Relaxed structures: AgCl

Films of AgCl with (001) faces were cut to different thicknesses. Each has the bulk's composition, and bare surfaces. The in-plane lattice was held at the bulk's, and all atoms relaxed.

The (001) surface of AgCl (Fm-3m), 5.5 Å film, relaxed in r2SCAN:
4
Lattice="3.9209 0 0 0 3.9209 0 0 0 15.7725" pbc="T T F"
Cl 0 0 6.373
Ag 1.96 1.96 6.69
Ag 0 0 9.082
Cl 1.96 1.96 9.4

The (001) surface of AgCl (Fm-3m), 11.1 Å film, relaxed in r2SCAN:
8
Lattice="3.9209 0 0 0 3.9209 0 0 0 21.3176" pbc="T T F"
Cl 0 0 6.417
Ag 1.96 1.96 6.62
Ag 0 0 9.183
Cl 1.96 1.96 9.332
Cl 0 0 11.985
Ag 1.96 1.96 12.134
Ag 0 0 14.697
Cl 1.96 1.96 14.9

The (001) surface of AgCl (Fm-3m), 16.6 Å film, relaxed in r2SCAN:
12
Lattice="3.9209 0 0 0 3.9209 0 0 0 26.8626" pbc="T T F"
Cl 0 0 6.42
Ag 1.96 1.96 6.601
Ag 0 0 9.203
Cl 1.96 1.96 9.314
Cl 0 0 12.018
Ag 1.96 1.96 12.085
Ag 0 0 14.777
Cl 1.96 1.96 14.845
Cl 0 0 17.548
Ag 1.96 1.96 17.659
Ag 0 0 20.261
Cl 1.96 1.96 20.443

The (001) surface of AgCl (Fm-3m), 22.2 Å film, relaxed in r2SCAN:
16
Lattice="3.9209 0 0 0 3.9209 0 0 0 32.4077" pbc="T T F"
Cl 0 0 6.424
Ag 1.96 1.96 6.596
Ag 0 0 9.212
Cl 1.96 1.96 9.31
Cl 0 0 12.026
Ag 1.96 1.96 12.073
Ag 0 0 14.799
Cl 1.96 1.96 14.83
Cl 0 0 17.578
Ag 1.96 1.96 17.608
Ag 0 0 20.335
Cl 1.96 1.96 20.382
Cl 0 0 23.097
Ag 1.96 1.96 23.196
Ag 0 0 25.812
Cl 1.96 1.96 25.984
